Relaxed structures: Pt3Ni3Sb2

One point defect at a time was put into Pt3Ni3Sb2: Sb vacancy (next to 4 Ni and 8 Pt); Sb vacancy (next to 8 Ni and 4 Pt); Pt vacancy (next to 6 Ni, 2 Pt and 4 Sb). The perfect cell has 32 atoms. Its lattice was held, and the atoms relaxed.

A neutral Sb vacancy (next to 4 Ni and 8 Pt) in Pt3Ni3Sb2 (P-4m2), 32-atom cell, relaxed in PBEsol (VASP):
{"group": "I-4m2", "cell": {"a": 7.702, "c": 15.702}, "sites": [["Ni", "8h", 0.2482, 0.2518, 0.25], ["Ni", "8i", 0, 0.2501, 0.8758], ["Ni", "8i", 0, 0.2529, 0.3708], ["Pt", "8g", 0.2442, 0.2442, 0], ["Pt", "8i", 0, 0.243, 0.1277], ["Pt", "8i", 0, 0.2451, 0.6327], ["Sb", "2b", 0, 0, 0.5], ["Sb", "2c", 0, 0.5, 0.25], ["Sb", "2d", 0, 0.5, 0.75], ["Sb", "4e", 0, 0, 0.2459], ["Sb", "4f", 0, 0.5, 0.5]]}

A neutral Sb vacancy (next to 8 Ni and 4 Pt) in Pt3Ni3Sb2 (P-4m2), 32-atom cell, relaxed in PBEsol (VASP):
{"group": "I-4m2", "cell": {"a": 7.702, "c": 15.702}, "sites": [["Ni", "8g", 0.2499, 0.2499, 0.5], ["Ni", "8i", 0, 0.2518, 0.1122], ["Ni", "8i", 0, 0.2598, 0.6245], ["Pt", "8h", 0.2484, 0.2516, 0.75], ["Pt", "8i", 0, 0.23, 0.8888], ["Pt", "8i", 0, 0.2454, 0.3794], ["Sb", "2b", 0, 0, 0.5], ["Sb", "2c", 0, 0.5, 0.25], ["Sb", "2d", 0, 0.5, 0.75], ["Sb", "4e", 0, 0, 0.2426], ["Sb", "4f", 0, 0.5, 0.5023]]}

A neutral Pt vacancy (next to 6 Ni, 2 Pt and 4 Sb) in Pt3Ni3Sb2 (P-4m2), 32-atom cell, relaxed in PBEsol (VASP):
{"group": "Imm2", "cell": {"a": 7.702, "b": 7.702, "c": 15.702}, "sites": [["Ni", "2a", 0, 0, 0.1312], ["Ni", "2a", 0, 0, 0.625], ["Ni", "2b", 0, 0.5, 0.0891], ["Ni", "2b", 0, 0.5, 0.622], ["Ni", "4d", 0, 0.2261, 0.9974], ["Ni", "4d", 0, 0.2503, 0.5042], ["Ni", "8e", 0.248, 0.2519, 0.8785], ["Pt", "2a", 0, 0, 0.8716], ["Pt", "2b", 0, 0.5, 0.3849], ["Pt", "2b", 0, 0.5, 0.8922], ["Pt", "4d", 0, 0.2544, 0.2536], ["Pt", "4d", 0, 0.2678, 0.7483], ["Pt", "8e", 0.243, 0.257, 0.1193], ["Sb", "4c", 0.2216, 0, 0.4917], ["Sb", "4c", 0.2382, 0, 0.2596], ["Sb", "4c", 0.2477, 0, 0.7484], ["Sb", "4c", 0.2488, 0, 0.0023]]}
